Relaxed structures: Ag3Al5

One point defect at a time was put into Ag3Al5: Al vacancy (next to 5 Ag and 7 Al); Ag-on-Al antisite (next to 3 Ag and 9 Al); Al interstitial. The perfect cell has 32 atoms. Its lattice was held, and the atoms relaxed.

Ag3Al5 (P2/m), relaxed in PBEsol:
{"group": "P2/m", "cell": {"a": 6.594, "b": 2.997, "c": 6.933, "beta": 108.15}, "sites": [["Ag", "1a", 0, 0, 0], ["Ag", "2n", 0.135, 0.5, 0.379], ["Al", "1g", 0.5, 0, 0.5], ["Al", "2m", 0.242, 0, 0.7453], ["Al", "2n", 0.3735, 0.5, 0.1211]]}

A neutral Al vacancy (next to 5 Ag and 7 Al) in Ag3Al5 (P2/m), 32-atom cell, relaxed in r2SCAN:
31
Lattice="4.4345 0 6.6446 -6.6507 5.9764 -0.0618 -6.6507 -5.9764 -0.0618" pbc="T T T"
Al -11.077 -1.486 0.708
Al -4.429 -1.463 0.749
Al -11.077 1.486 0.708
Al -4.429 1.463 0.749
Al -8.841 -2.999 1.574
Al -8.865 0 1.595
Al -8.841 2.999 1.574
Al -2.161 0 1.686
Ag -6.592 -4.486 2.456
Ag -6.594 -1.5 2.451
Ag -6.594 1.5 2.451
Ag -6.592 4.486 2.456
Al -4.443 -3 3.25
Al -4.431 0 3.273
Al -4.443 3 3.25
Al 2.147 0 3.376
Ag -2.272 -4.479 4.06
Ag -2.269 -1.498 4.074
Ag -2.269 1.498 4.074
Ag -2.272 4.479 4.06
Al -0.014 -2.959 4.949
Al -6.676 0 4.869
Al -0.014 2.959 4.949
Al -4.434 -1.481 5.754
Al 2.21 -1.472 5.813
Al -4.434 1.481 5.754
Al 2.21 1.472 5.813
Ag -8.845 0 6.517
Ag -2.211 -2.969 6.565
Ag -2.2 0 6.581
Ag -2.211 2.969 6.565

A neutral Al vacancy (next to 5 Ag and 7 Al) in Ag3Al5 (P2/m), 32-atom cell, relaxed in PBEsol:
31
Lattice="4.3851 0 6.6213 -6.5942 5.995 -0.0498 -6.5942 -5.995 -0.0498" pbc="T T T"
Ag -6.602 0 -0.047
Al -10.992 -1.497 0.718
Al -4.408 -1.45 0.731
Al -10.992 1.497 0.718
Al -4.408 1.45 0.731
Al -8.75 -3.014 1.613
Al -8.777 0 1.642
Al -8.75 3.014 1.613
Al -2.125 0 1.714
Ag -6.539 -1.507 2.446
Ag -6.539 1.507 2.446
Ag -6.532 -4.501 2.453
Ag -6.532 4.501 2.453
Al -4.403 -2.998 3.248
Al -4.403 2.998 3.248
Al -4.4 0 3.268
Al 2.112 0 3.381
Ag -2.259 -4.488 4.066
Ag -2.253 -1.488 4.082
Ag -2.253 1.488 4.082
Ag -2.259 4.488 4.066
Al -6.649 0 4.841
Al -0.045 -2.944 4.903
Al -0.045 2.944 4.903
Al -4.403 -1.49 5.753
Al 2.19 -1.473 5.801
Al -4.403 1.49 5.753
Al 2.19 1.473 5.801
Ag -8.777 0 6.519
Ag -2.207 -2.982 6.555
Ag -2.207 2.982 6.555

A neutral Ag-on-Al antisite (next to 3 Ag and 9 Al) in Ag3Al5 (P2/m), 32-atom cell, relaxed in r2SCAN:
32
Lattice="4.4345 0 6.6446 -6.6507 5.9764 -0.0618 -6.6507 -5.9764 -0.0618" pbc="T T T"
Al -11.08 -1.504 0.703
Ag -10.99 1.494 0.708
Al -4.429 -1.485 0.765
Al -4.432 1.494 0.776
Al -8.861 -2.981 1.575
Al -8.813 -0.016 1.573
Al -2.211 -0.008 1.637
Al -8.813 3.004 1.573
Ag -6.582 -1.511 2.446
Ag -6.593 1.494 2.445
Ag -6.582 4.499 2.446
Ag 0.012 1.494 2.531
Al -4.439 -5.964 3.261
Al -4.439 -3.001 3.261
Al -4.444 0.007 3.276
Al -4.444 2.981 3.276
Ag -2.265 -4.482 4.08
Ag -2.275 -1.514 4.056
Ag -2.285 1.494 4.077
Ag -2.275 4.502 4.056
Al -6.673 -0.005 4.893
Al -0.027 -0.007 4.946
Al -0.027 2.995 4.946
Al -0.022 -2.983 4.955
Al -4.439 -1.493 5.745
Al -4.415 1.494 5.747
Al 2.211 -1.495 5.807
Al 2.2 1.494 5.818
Ag -2.251 -2.979 6.575
Ag -2.209 -0.005 6.578
Ag 4.4 -0.009 6.637
Ag -2.209 2.994 6.578

A neutral Ag-on-Al antisite (next to 3 Ag and 9 Al) in Ag3Al5 (P2/m), 32-atom cell, relaxed in PBEsol:
32
Lattice="4.3851 0 6.6213 -6.5942 5.995 -0.0498 -6.5942 -5.995 -0.0498" pbc="T T T"
Al -10.995 -1.494 0.712
Ag -10.89 1.499 0.722
Al -4.401 -1.503 0.762
Al -4.403 1.499 0.776
Al -8.772 -2.987 1.615
Al -8.724 -0.01 1.607
Al -8.724 3.008 1.607
Al -2.178 -0.01 1.665
Ag -6.529 -1.513 2.445
Ag -6.537 1.499 2.447
Ag -6.529 4.51 2.445
Ag 0.007 1.499 2.509
Al -4.411 -5.973 3.248
Al -4.411 -3.02 3.248
Al -4.411 0.004 3.28
Al -4.411 2.994 3.28
Ag -2.256 -4.496 4.083
Ag -2.267 -1.529 4.059
Ag -2.273 1.499 4.082
Ag -2.267 4.526 4.059
Al -0.049 -3.001 4.93
Al -6.643 0.003 4.88
Al -0.056 -0.008 4.906
Al -0.056 3.006 4.906
Al -4.403 -1.503 5.745
Al 2.191 -1.495 5.795
Al -4.379 1.499 5.753
Al 2.178 1.499 5.805
Ag -2.244 -2.994 6.568
Ag -2.2 -0.01 6.566
Ag 4.35 -0.003 6.618
Ag -2.2 3.007 6.566

A neutral Al interstitial in Ag3Al5 (P2/m), 32-atom cell, relaxed in r2SCAN:
33
Lattice="4.4345 0 6.6446 -6.6507 5.9764 -0.0618 -6.6507 -5.9764 -0.0618" pbc="T T T"
Al -3.798 -0.045 0.476
Al -11.06 -1.321 0.677
Al -11.06 1.23 0.677
Al -4.677 -2.257 0.864
Al -4.677 2.167 0.864
Al -8.895 -2.902 1.604
Al -8.776 -0.045 1.563
Al -8.895 2.811 1.604
Al -1.825 -0.045 2.027
Ag -6.527 -4.33 2.415
Ag -6.527 4.239 2.415
Ag -6.593 -1.47 2.484
Ag -6.593 1.379 2.484
Al -4.319 -0.045 3.228
Al -4.453 5.931 3.231
Al -4.406 -3.016 3.392
Al -4.406 2.925 3.392
Ag -8.97 1.379 3.998
Ag -2.217 -1.664 4.108
Ag -2.217 1.574 4.108
Ag -2.319 4.507 4.06
Al -0.119 -0.045 4.614
Al -6.728 -2.86 4.901
Al -6.678 -0.045 4.867
Al -6.728 2.769 4.901
Al -4.419 -1.443 5.747
Al -4.419 1.352 5.747
Al -4.564 4.303 5.713
Al 2.087 1.583 5.775
Ag -2.439 -3.103 6.529
Ag -2.439 3.013 6.529
Ag -2.06 -0.045 6.566
Ag 4.328 -0.045 6.64

A neutral Al interstitial in Ag3Al5 (P2/m), 32-atom cell, relaxed in PBEsol:
33
Lattice="4.3851 0 6.6213 -6.5942 5.995 -0.0498 -6.5942 -5.995 -0.0498" pbc="T T T"
Al -3.723 -0.045 0.486
Al -10.997 -1.328 0.685
Al -10.997 1.237 0.685
Al -4.638 -2.25 0.851
Al -4.638 2.159 0.851
Al -8.804 -2.915 1.636
Al -8.697 -0.045 1.592
Al -8.804 2.824 1.636
Al -1.787 -0.045 2.071
Ag -6.481 -4.321 2.424
Ag -6.481 4.23 2.424
Ag -6.535 -1.468 2.485
Ag -6.535 1.377 2.485
Al -4.285 -0.045 3.237
Al -4.439 5.95 3.209
Al -4.372 -3.003 3.385
Al -4.372 2.912 3.385
Ag -8.912 1.381 4.002
Ag -2.203 -1.667 4.129
Ag -2.203 1.577 4.129
Ag -2.317 4.523 4.052
Al -0.134 -0.045 4.604
Al -6.693 -2.862 4.878
Al -6.654 -0.045 4.855
Al -6.693 2.771 4.878
Al -4.528 -4.401 5.684
Al -4.528 4.31 5.684
Al -4.38 -1.439 5.759
Al -4.38 1.349 5.759
Ag -2.431 -3.128 6.517
Ag -2.431 3.037 6.517
Ag -2.03 -0.045 6.572
Ag 4.243 -0.045 6.614
